Sr2FeTeO6 (Fm-3m)

Sr2FeTeO6 was built from Sr2FeSO6 (I4/m; itself made from Sr2CuTeO6 by substitution) by replacing S by Te.

Method
Structure relaxed by PBEsol in the program VASP. Relaxed separately: the machine-learned potential PET-OMat-S.

Computing times, on virtual CPUs of a shared server
Method | k-points | One run
PBEsol (VASP) | 8×8×8 | 3 min on 2 CPUs
PET-OMat-S | n/a | under 1 s on 1 CPU
One run is the wall time to compute the 10-atom cell from scratch, at fixed geometry with those k-points, plus any analysis of its bands, orbitals and charges, which differs between methods.

A machine-learned potential finds that this structure, once disturbed, distorts and gains at least 19 meV per atom. The density of states is a broadened average over interpolated bands, and can be 20% or more from the value at the Fermi level itself. The orbitals' densities at the program's own Fermi level add up to more than the PBEsol density of states. Two such values in three are over 10% too low, and some by half. PBEsol often misses the gap of magnetic compounds like this one. Bulk Sr2FeTeO6 was computed with parallel spins. At its relaxed geometry under PBEsol, one antiparallel start ends about 105 meV per magnetic atom higher, and no other order was tried.

Structure
data_Sr2FeTeO6
_symmetry_space_group_name_H-M 'Fm-3m'
_symmetry_Int_Tables_number 225
_cell_length_a 7.997
_cell_length_b 7.997
_cell_length_c 7.997
_cell_angle_alpha 90
_cell_angle_beta 90
_cell_angle_gamma 90
loop_
_atom_site_label
_atom_site_fract_x
_atom_site_fract_y
_atom_site_fract_z
O1 0 0 0.2495
Te1 0 0 0.5
Fe1 0 0 0
Sr1 0.25 0.25 0.25

Properties
Property | PBEsol | PET-OMat-S
Formation energy (eV/atom) | −2.014 | n/a
Spin moment per atom (μB) | 0.41 | n/a
Volume per atom (Å³) | 12.79 | 13.17
Bulk modulus (GPa) | n/a | 119
Density of states at E_F (states/eV per atom) | 0.30 | n/a

It has no band gap in PBEsol, and the states at the Fermi level are mainly Fe d.

Stability
At 0 K, PET-OMat-S finds it unstable, with imaginary vibration at the zone centre (down to 141i cm⁻¹).